Relaxed structures: Mg2GeSiN4

One point defect at a time was put into Mg2GeSiN4: N vacancy (site 3 of 4); Ge-on-Si antisite. The perfect cell has 32 atoms. Its lattice was held, and the atoms relaxed.

A neutral N vacancy (site 3 of 4) in Mg2GeSiN4 (Pc), 32-atom cell, spin-polarized, relaxed in PBE (GPAW):
31
Lattice="5.1372 5.4402 -0.0069 -5.1372 5.4402 0.0069 5.1282 0 6.5791" pbc="T T T"
N -0.812 4.362 0.698
N 4.325 4.407 0.693
Mg -0.039 0.89 0.833
Si -2.573 4.467 0.812
Si 2.568 4.471 0.825
Mg -0.041 6.306 0.807
N -3.063 6.159 0.95
N 2.081 6.181 0.939
N 2.071 3.564 2.267
N 2.072 9.03 2.277
Mg -0.035 3.629 2.484
Mg 5.088 3.646 2.452
Ge 2.564 7.2 2.471
Ge 2.602 1.697 2.563
N -0.591 7.117 2.608
N 4.466 7.091 2.686
N 1.78 6.494 4.016
Mg 2.498 4.549 4.086
Si 0.018 6.422 4.092
Mg 2.486 10.045 4.067
N -0.528 4.73 4.224
N 4.603 4.681 4.226
Si 5.086 6.387 4.188
N 4.615 1.852 5.55
N 4.582 7.332 5.603
Ge 5.115 3.673 5.743
Mg 7.622 7.219 5.739
Ge 5.102 9.151 5.745
Mg 2.489 7.259 5.804
N 1.852 3.752 5.923
N 6.999 3.818 5.911

A neutral Ge-on-Si antisite in Mg2GeSiN4 (Pc), 32-atom cell, relaxed in PBE (GPAW):
32
Lattice="5.1372 5.4402 -0.0069 -5.1372 5.4402 0.0069 5.1282 0 6.5791" pbc="T T T"
N -0.798 4.379 0.703
N 4.425 4.384 0.719
Mg -0.023 0.894 0.814
Si -2.559 4.472 0.828
Ge 2.558 4.472 0.828
Mg -0.081 6.335 0.811
N -3.049 6.176 0.947
N 2.02 6.271 0.927
N 2.086 9.037 2.287
N 2.014 3.532 2.364
Ge 2.557 1.735 2.48
Mg -0.079 3.632 2.499
Mg 5.118 3.631 2.499
Ge 2.559 7.214 2.463
N 4.435 7.089 2.643
N -0.701 7.099 2.661
N 1.748 6.494 3.985
N 6.882 6.476 3.999
Mg 2.508 4.568 4.111
Si -0.009 6.407 4.119
Si 5.124 6.404 4.11
Mg 2.525 10.004 4.099
N -0.509 4.71 4.247
N 4.607 4.711 4.226
N 4.617 1.854 5.565
N 4.625 7.309 5.558
Ge 5.104 3.677 5.731
Ge 5.147 9.123 5.742
Mg 2.52 7.221 5.756
Mg 7.652 7.258 5.751
N 6.98 3.727 5.855
N 1.886 3.789 5.938
